Crystal record: MnCo2In (Fm-3m)

This crystal was built from MnCo2Sn (Fm-3m) by replacing Sn by In.

How was it computed?
r2SCAN: meta-GGA DFT (VASP), gave the structure
PBEsol: plane-wave DFT (GPAW), relaxed for itself
MACE-MPA-0: machine-learned potential, relaxed for itself
OFR2: meta-GGA DFT (VASP), relaxed for itself

Computing times, on virtual CPUs of a shared Intel Xeon server
Method | k-points | One run
r2SCAN (VASP) | 11×11×11 | not given
r2SCAN (GPAW) | 11×11×11 | 2.3 min on 6 CPUs
PBEsol (GPAW) | 11×11×11 | 66 s on 4 CPUs
OFR2 (VASP) | 11×11×11 | not given
rSCAN (VASP) | 11×11×11 | not given
RPA@PBEsol (VASP) | n/a | not given
MACE-MPA-0 | n/a | under 1 s on 1 CPU
PBEsol+DMFT (w2dynamics) | 18×18×18 | not given
One run is the wall time to compute the 4-atom cell from scratch, at fixed geometry with those k-points, plus any analysis of its bands, orbitals and charges, which differs between methods. The RPA's time for a cell covers about twenty starts of its program, on the primitive cell and several k-meshes, which count as one run. DMFT's k-points and times are for primitive cells, which can have fewer atoms, and one run covers its bands and all the iterations of its loop.

r2SCAN tends to overstate a metal's moments. The formation energy's elemental references include antiferromagnetic fcc Mn. OFR2 is an orbital-free form of r2SCAN, made for metals, which takes the density's Laplacian in place of the kinetic energy density. The density of states is a broadened average over interpolated bands, and can be 20% or more from the value at the Fermi level itself. Bulk MnCo2In was computed with parallel spins. At its relaxed geometry under PBEsol, one antiparallel start ends about 65 meV per magnetic atom higher, and no other order was tried. That test may not hold for r2SCAN, which finds much larger moments.

Where are the atoms?
The crystal is cubic, Fm-3m (No. 225), with a = 6.006 Å. Its sites are Mn 4a (0, 0, 0); Co 8c (1/4, 1/4, 1/4); In 4b (0, 0, 1/2).

What is known of its stability?
At 0 K, PBEsol finds no imaginary vibration at the zone centre. The RPA's numerical error is about 5 meV per atom in a crystal with a clear gap and 15 in one without (40 in a magnetic metal), or at times three times that, so it doesn't resolve smaller differences. Its formation energies count from magnetic elements whose own energies can be 0.1 to 0.2 eV per atom off. In RPA@PBEsol (VASP), at the r2SCAN geometry and so with some strain energy, this crystal's formation energy from the elements is 0.023 eV/atom.

What does the calculation predict?
Property | r2SCAN | PBEsol | MACE-MPA-0 | OFR2
Formation energy (eV/atom) | −0.004 | 0.064 | 0.054 | 0.010
Spin moment per atom (μB) | 1.45 | 1.07 | n/a | 1.12
Volume per atom (Å³) | 13.54 | 12.76 | 13.65 | 12.82
Bulk modulus (GPa) | n/a | n/a | 143 | n/a
Density of states at E_F (states/eV per atom) | 0.99 | 0.81 | n/a | 0.85
Highest phonon at Γ (cm⁻¹) | n/a | 250 | 221 | n/a

It has no band gap in r2SCAN, and the states at the Fermi level are mainly Co d. Dynamical mean-field theory (PBEsol+DMFT in w2dynamics; U = 7.3 eV and J = 0.88 eV on Co d; U = 6 eV and J = 0.76 eV on Mn d) describes the paramagnet at 600 K. Such results depend on U and J. The paramagnet is a metal whose carriers scatter off the localised d electrons of Mn, so no mass enhancement is given. It has unscreened d moments of up to 3.6 μB.